Relaxed structures: CuInO2

In CuInO2, one In atom in 7 was replaced by Li, Pd or Pt. All runs used one cell of 28 atoms, in which the atoms and the lattice relaxed.

CuInO2 (R-3m), relaxed in vdW-DF3-opt1 (Quantum ESPRESSO):
{"group": "R-3m", "cell": {"a": 3.301, "c": 17.338}, "sites": [["Cu", "3a", 0, 0, 0], ["In", "3b", 0, 0, 0.5], ["O", "6c", 0, 0, 0.1054]]}

Li substituting for In in CuInO2 (R-3m), 1 in 7, relaxed in r2SCAN (VASP):
{"group": "R-3", "cell": {"a": 8.637, "c": 17.434}, "sites": [["Cu", "3a", 0, 0, 0], ["Cu", "18f", 0.0528, 0.8076, 0.6658], ["In", "18f", 0.0527, 0.8081, 0.167], ["Li", "3b", 0, 0, 0.5], ["O", "6c", 0, 0, 0.105], ["O", "18f", 0.0488, 0.8071, 0.563], ["O", "18f", 0.0508, 0.8125, 0.7702]]}

Li substituting for In in CuInO2 (R-3m), 1 in 7, relaxed in PBEsol (VASP):
{"group": "R-3", "cell": {"a": 8.642, "c": 17.338}, "sites": [["Cu", "3a", 0, 0, 0], ["Cu", "18f", 0.0517, 0.8078, 0.6658], ["In", "18f", 0.0527, 0.8081, 0.1668], ["Li", "3b", 0, 0, 0.5], ["O", "6c", 0, 0, 0.1049], ["O", "18f", 0.0482, 0.8079, 0.5629], ["O", "18f", 0.0508, 0.8126, 0.7702]]}

Pd substituting for In in CuInO2 (R-3m), 1 in 7, spin-polarized, relaxed in r2SCAN (VASP):
{"group": "R-3", "cell": {"a": 8.718, "c": 17.351}, "sites": [["Cu", "3b", 0, 0, 0.5], ["Cu", "18f", 0.0461, 0.2319, 0.1661], ["In", "18f", 0.0492, 0.2402, 0.6663], ["O", "6c", 0, 0, 0.3946], ["O", "18f", 0.0466, 0.2352, 0.0612], ["O", "18f", 0.0487, 0.2376, 0.2718], ["Pd", "3a", 0, 0, 0]]}

Pd substituting for In in CuInO2 (R-3m), 1 in 7, spin-polarized, relaxed in PBEsol (VASP):
{"group": "R-3", "cell": {"a": 8.707, "c": 17.273}, "sites": [["Cu", "3a", 0, 0, 0], ["Cu", "18f", 0.0445, 0.8177, 0.6659], ["In", "18f", 0.0493, 0.809, 0.1661], ["O", "6c", 0, 0, 0.105], ["O", "18f", 0.0457, 0.8143, 0.5609], ["O", "18f", 0.0489, 0.8115, 0.7715], ["Pd", "3b", 0, 0, 0.5]]}

Pt substituting for In in CuInO2 (R-3m), 1 in 7, relaxed in r2SCAN (VASP):
{"group": "R-3", "cell": {"a": 8.741, "c": 17.397}, "sites": [["Cu", "3a", 0, 0, 0], ["Cu", "18f", 0.0392, 0.8269, 0.6662], ["In", "18f", 0.0482, 0.8091, 0.1655], ["O", "6c", 0, 0, 0.1047], ["O", "18f", 0.0432, 0.8214, 0.5599], ["O", "18f", 0.0475, 0.8108, 0.772], ["Pt", "3b", 0, 0, 0.5]]}

Pt substituting for In in CuInO2 (R-3m), 1 in 7, relaxed in PBEsol (VASP):
{"group": "R-3", "cell": {"a": 8.736, "c": 17.318}, "sites": [["Cu", "3b", 0, 0, 0.5], ["Cu", "18f", 0.0375, 0.2073, 0.1661], ["In", "18f", 0.0482, 0.2392, 0.6654], ["O", "6c", 0, 0, 0.3957], ["O", "18f", 0.0424, 0.2188, 0.0599], ["O", "18f", 0.0476, 0.2362, 0.2716], ["Pt", "3a", 0, 0, 0]]}

Pt substituting for In in CuInO2 (R-3m), 1 in 7, relaxed in vdW-DF3-opt1 (Quantum ESPRESSO):
{"group": "R-3", "cell": {"a": 8.72, "c": 17.354}, "sites": [["Cu", "3b", 0, 0, 0.5], ["Cu", "18f", 0.0386, 0.2102, 0.1661], ["In", "18f", 0.048, 0.2389, 0.6654], ["O", "6c", 0, 0, 0.3956], ["O", "18f", 0.0428, 0.2204, 0.06], ["O", "18f", 0.0476, 0.2364, 0.2716], ["Pt", "3a", 0, 0, 0]]}
